W2VCN2 (P3m1)

This crystal was modelled from W2MoCN2 (P3m1; itself made from WN by substitution) by replacing Mo by V.

Method
PBE: plane-wave DFT (VASP), gave the structure
MACE-MPA-0: machine-learned potential, relaxed for itself

Computing times, on virtual CPUs of a shared server
Method | k-points | One run
PBE (VASP) | 15×15×4 | 1.9 min on 1 CPU
MACE-MPA-0 | n/a | under 1 s on 1 CPU
One run is the wall time to compute the 6-atom cell from scratch, at fixed geometry with those k-points, plus any analysis of its bands, orbitals and charges, which differs between methods.

The formation energy's elemental references include diamond-cubic C. The plasma energy is the unscreened one, from the bands' slopes on the Fermi surface, which was sampled on a fine grid of its own, and not on the k-mesh. It is not the plasmon's energy, which is shifted by transitions between bands. Among metals that have been measured, Drude fits to optical data mostly come within 10% of such values for simple and noble metals. They are up to about 40% lower for transition metals and their compounds, and lower still for strongly correlated ones. The mean over directions is a root mean square. Spin-orbit coupling can matter with W: in tests on metals with 5d elements, it lowered the plasma energy by 5% typically and 17% at most. The product ρλ of resistivity and mean free path follows from the Fermi surface alone, which was sampled on a fine grid of its own, and not on the k-mesh. It assumes one mean free path λ for all electrons, and gives neither ρ nor λ by itself. The smaller it is, the less resistivity a thin film's or wire's surfaces add. As a guide to real films it is rough: among metals that have been measured, fits to resistivity against thickness match it for some, and are larger for most, at times tenfold. The mean over directions is a harmonic one. Spin-orbit coupling can matter with W: in tests on W and Pt, it raised ρλ by 10 to 25%.

Structure
The crystal is trigonal (P3m1). Its primitive cell in fractional coordinates:
a, b, c = 2.869, 2.869, 8.369 Å; α, β, γ = 90°, 90°, 120°
C 0 0 0.6719
N 0 0 0.9967
N 0 0 0.3309
V 0.3333 0.6667 0.8324
W 0.3333 0.6667 0.1613
W 0.3333 0.6667 0.5067

Properties
Property | Method and value
Formation energy (eV/atom) | PBE gives −0.450, MACE-MPA-0 gives −0.324
Volume per atom (Å³) | PBE gives 9.94, MACE-MPA-0 gives 9.68
Drude plasma energy (mean over directions), in eV | PBE gives 4.17
Resistivity times mean free path, ρλ (mean over directions), in 10⁻¹⁶ Ω m² | PBE gives 12.2

It has no band gap in PBE, and the states at the Fermi level are mainly W d and V d.

Stability
At 0 K, MACE-MPA-0 finds no imaginary vibration in a supercell of 24 atoms.